Relaxed structures: Hf3Ni2Si3

One point defect at a time was put into Hf3Ni2Si3: Hf vacancy (16-fold site); Hf interstitial. The perfect cell has 48 atoms. Its lattice was held, and the atoms relaxed.

Hf3Ni2Si3 (Cmcm), relaxed in LDA:
{"group": "Cmcm", "cell": {"a": 3.777, "b": 9.665, "c": 12.706}, "sites": [["Hf", "4c", 0, 0.1343, 0.25], ["Hf", "8f", 0, 0.4273, 0.118], ["Ni", "8f", 0, 0.281, 0.5893], ["Si", "4c", 0, 0.1601, 0.75], ["Si", "8f", 0, 0.1127, 0.0405]]}

A neutral Hf vacancy (16-fold site) in Hf3Ni2Si3 (Cmcm), 48-atom cell, relaxed in LDA:
47
Lattice="5.6658 -4.8323 0 -5.6658 -4.8323 0 0 0 -12.7065" pbc="T T T"
Si 0.024 -8.633 -12.159
Si -1.913 -3.801 -12.159
Si 1.889 -3.733 -12.217
Ni -1.867 -7.55 -11.581
Ni 1.889 -7.568 -11.579
Ni -0.021 -2.718 -11.581
Hf 0.02 -5.533 -11.211
Hf 3.757 -5.533 -11.211
Si -1.969 -6.304 -9.613
Hf 1.889 -3.5 -9.555
Si 0.081 -1.471 -9.613
Hf -0.053 -8.315 -9.534
Si 1.889 -6.375 -9.533
Hf -1.836 -3.483 -9.534
Hf -0.017 -5.536 -7.872
Hf 3.794 -5.536 -7.872
Hf -3.777 -5.547 -7.788
Ni 1.889 -7.56 -7.54
Ni -1.882 -7.548 -7.526
Ni -0.007 -2.716 -7.526
Si 0.003 -8.558 -6.861
Si -1.892 -3.726 -6.861
Si 1.889 -3.743 -6.886
Si 1.889 -5.935 -5.853
Si -1.886 -5.928 -5.84
Si -0.002 -1.096 -5.84
Ni 0 -6.939 -5.19
Ni -1.888 -2.107 -5.19
Ni 1.889 -2.121 -5.22
Hf -0.004 -4.124 -4.855
Hf 3.781 -4.124 -4.855
Hf -3.777 -4.122 -4.845
Hf -1.899 -6.136 -3.17
Hf 1.889 -6.143 -3.171
Si 1.889 -3.307 -3.173
Hf 0.011 -1.303 -3.17
Si 0.004 -8.13 -3.149
Si -1.892 -3.298 -3.149
Hf -3.777 -4.155 -1.462
Hf -0.012 -4.141 -1.486
Hf 3.789 -4.141 -1.486
Ni 1.889 -2.123 -1.173
Ni -0.014 -6.958 -1.086
Ni -1.875 -2.126 -1.086
Si -1.92 -5.946 -0.483
Si 1.889 -5.911 -0.52
Si 0.032 -1.114 -0.483

A neutral Hf interstitial in Hf3Ni2Si3 (Cmcm), 48-atom cell, relaxed in LDA:
49
Lattice="5.6658 -4.8323 0 -5.6658 -4.8323 0 0 0 -12.7065" pbc="T T T"
Si 1.889 -3.722 -12.254
Si -0.053 -8.645 -12.171
Si -1.836 -3.813 -12.171
Ni -1.889 -7.595 -11.565
Ni 1.889 -7.603 -11.618
Ni 0.001 -2.763 -11.565
Hf -3.777 -5.583 -11.221
Hf 0.007 -5.59 -11.242
Hf 3.771 -5.59 -11.242
Hf -0.016 -8.398 -9.585
Si -1.889 -6.411 -9.57
Si 1.889 -6.428 -9.611
Hf -1.872 -3.565 -9.585
Hf 1.889 -3.565 -9.598
Si 0.001 -1.579 -9.57
Hf 0.027 -5.557 -7.954
Hf 3.75 -5.557 -7.954
Hf -3.777 -5.469 -7.968
Ni 1.889 -7.596 -7.624
Ni -2.001 -7.51 -7.526
Ni 0.112 -2.678 -7.526
Si -0.115 -8.477 -6.986
Si 1.889 -3.914 -6.998
Si -1.774 -3.645 -6.986
Si -1.728 -5.791 -6.001
Si -0.16 -0.959 -6.001
Si 1.889 -6.028 -5.899
Hf 1.889 -2.069 -5.263
Ni -0.016 -7.028 -5.179
Hf -3.777 -3.961 -5.236
Ni -1.872 -2.196 -5.179
Hf 0.08 -4.201 -4.876
Hf 3.697 -4.201 -4.876
Ni -3.777 -5.191 -3.252
Si 0.074 -8.343 -3.179
Hf -1.599 -6.255 -3.22
Hf 1.889 -6.232 -3.18
Si -1.963 -3.51 -3.179
Hf -0.29 -1.423 -3.22
Si 1.889 -3.403 -3.078
Hf -0.009 -4.188 -1.474
Hf 3.786 -4.188 -1.474
Hf -3.777 -4.064 -1.22
Ni 1.889 -2.086 -1.241
Ni 0.023 -7.02 -1.137
Ni -1.911 -2.187 -1.137
Si -1.89 -6.009 -0.524
Si 1.889 -5.934 -0.532
Si 0.001 -1.176 -0.524
